Relaxed structures: ThPt2Si2

Biaxial strain was applied to ThPt2Si2 in the (001) plane. Positive strain is tensile. Indices refer to the conventional cell of the ordered crystal (P4/nmm). The atoms and the rest of the lattice relaxed, so that the only stress is the imposed one.

ThPt2Si2 (P4/nmm), relaxed in r2SCAN (our DFT code):
{"group": "P4/nmm", "origin": 2, "cell": {"a": 4.276, "c": 9.803}, "sites": [["Pt", "2a", 0.25, 0.75, 0], ["Pt", "2c", 0.25, 0.25, 0.6191], ["Si", "2b", 0.25, 0.75, 0.5], ["Si", "2c", 0.25, 0.25, 0.8681], ["Th", "2c", 0.25, 0.25, 0.2499]]}

ThPt2Si2 (P4/nmm), relaxed in PBEsol (our DFT code):
{"group": "P4/nmm", "origin": 2, "cell": {"a": 4.251, "c": 9.738}, "sites": [["Pt", "2a", 0.25, 0.75, 0], ["Pt", "2c", 0.25, 0.25, 0.6195], ["Si", "2b", 0.25, 0.75, 0.5], ["Si", "2c", 0.25, 0.25, 0.8677], ["Th", "2c", 0.25, 0.25, 0.2507]]}

ThPt2Si2 (P4/nmm), relaxed in optB86b-vdW (VASP):
{"group": "P4/nmm", "origin": 2, "cell": {"a": 4.285, "c": 9.776}, "sites": [["Pt", "2a", 0.25, 0.75, 0], ["Pt", "2c", 0.25, 0.25, 0.6191], ["Si", "2b", 0.25, 0.75, 0.5], ["Si", "2c", 0.25, 0.25, 0.8677], ["Th", "2c", 0.25, 0.25, 0.2502]]}

ThPt2Si2 (P4/nmm), -1% biaxial strain in the (001) plane, relaxed in r2SCAN (our DFT code):
{"group": "P4/nmm", "origin": 2, "cell": {"a": 4.233, "c": 9.91}, "sites": [["Pt", "2a", 0.25, 0.75, 0], ["Pt", "2c", 0.25, 0.25, 0.6207], ["Si", "2b", 0.25, 0.75, 0.5], ["Si", "2c", 0.25, 0.25, 0.8676], ["Th", "2c", 0.25, 0.25, 0.2495]]}

ThPt2Si2 (P4/nmm), -1% biaxial strain in the (001) plane, relaxed in PBEsol (our DFT code):
{"group": "P4/nmm", "origin": 2, "cell": {"a": 4.208, "c": 9.846}, "sites": [["Pt", "2a", 0.25, 0.75, 0], ["Pt", "2c", 0.25, 0.25, 0.6212], ["Si", "2b", 0.25, 0.75, 0.5], ["Si", "2c", 0.25, 0.25, 0.8671], ["Th", "2c", 0.25, 0.25, 0.2505]]}

ThPt2Si2 (P4/nmm), -2% biaxial strain in the (001) plane, relaxed in r2SCAN (our DFT code):
{"group": "P4/nmm", "origin": 2, "cell": {"a": 4.191, "c": 10.029}, "sites": [["Pt", "2a", 0.25, 0.75, 0], ["Pt", "2c", 0.25, 0.25, 0.6225], ["Si", "2b", 0.25, 0.75, 0.5], ["Si", "2c", 0.25, 0.25, 0.867], ["Th", "2c", 0.25, 0.25, 0.2491]]}

ThPt2Si2 (P4/nmm), -2% biaxial strain in the (001) plane, relaxed in PBEsol (our DFT code):
{"group": "P4/nmm", "origin": 2, "cell": {"a": 4.166, "c": 9.97}, "sites": [["Pt", "2a", 0.25, 0.75, 0], ["Pt", "2c", 0.25, 0.25, 0.6229], ["Si", "2b", 0.25, 0.75, 0.5], ["Si", "2c", 0.25, 0.25, 0.8663], ["Th", "2c", 0.25, 0.25, 0.2502]]}

ThPt2Si2 (P4/nmm), -3% biaxial strain in the (001) plane, relaxed in r2SCAN (our DFT code):
{"group": "P4/nmm", "origin": 2, "cell": {"a": 4.148, "c": 10.185}, "sites": [["Pt", "2a", 0.25, 0.75, 0], ["Pt", "2c", 0.25, 0.25, 0.6247], ["Si", "2b", 0.25, 0.75, 0.5], ["Si", "2c", 0.25, 0.25, 0.866], ["Th", "2c", 0.25, 0.25, 0.2485]]}

ThPt2Si2 (P4/nmm), -3% biaxial strain in the (001) plane, relaxed in PBEsol (our DFT code):
{"group": "P4/nmm", "origin": 2, "cell": {"a": 4.123, "c": 10.133}, "sites": [["Pt", "2a", 0.25, 0.75, 0], ["Pt", "2c", 0.25, 0.25, 0.6252], ["Si", "2b", 0.25, 0.75, 0.5], ["Si", "2c", 0.25, 0.25, 0.8653], ["Th", "2c", 0.25, 0.25, 0.2497]]}

ThPt2Si2 (P4/nmm), -3% biaxial strain in the (001) plane, relaxed in optB86b-vdW (VASP):
{"group": "P4/nmm", "origin": 2, "cell": {"a": 4.156, "c": 10.166}, "sites": [["Pt", "2a", 0.25, 0.75, 0], ["Pt", "2c", 0.25, 0.25, 0.6248], ["Si", "2b", 0.25, 0.75, 0.5], ["Si", "2c", 0.25, 0.25, 0.8653], ["Th", "2c", 0.25, 0.25, 0.249]]}

ThPt2Si2 (P4/nmm), -3% biaxial strain in the (001) plane, other dimensions held, relaxed in r2SCAN (our DFT code):
{"group": "P4/nmm", "origin": 2, "cell": {"a": 4.148, "c": 9.803}, "sites": [["Pt", "2a", 0.25, 0.75, 0], ["Pt", "2c", 0.25, 0.25, 0.6223], ["Si", "2b", 0.25, 0.75, 0.5], ["Si", "2c", 0.25, 0.25, 0.8667], ["Th", "2c", 0.25, 0.25, 0.2503]]}

ThPt2Si2 (P4/nmm), -3% biaxial strain in the (001) plane, other dimensions held, relaxed in PBEsol (our DFT code):
{"group": "P4/nmm", "origin": 2, "cell": {"a": 4.123, "c": 9.738}, "sites": [["Pt", "2a", 0.25, 0.75, 0], ["Pt", "2c", 0.25, 0.25, 0.6226], ["Si", "2b", 0.25, 0.75, 0.5], ["Si", "2c", 0.25, 0.25, 0.8661], ["Th", "2c", 0.25, 0.25, 0.2512]]}
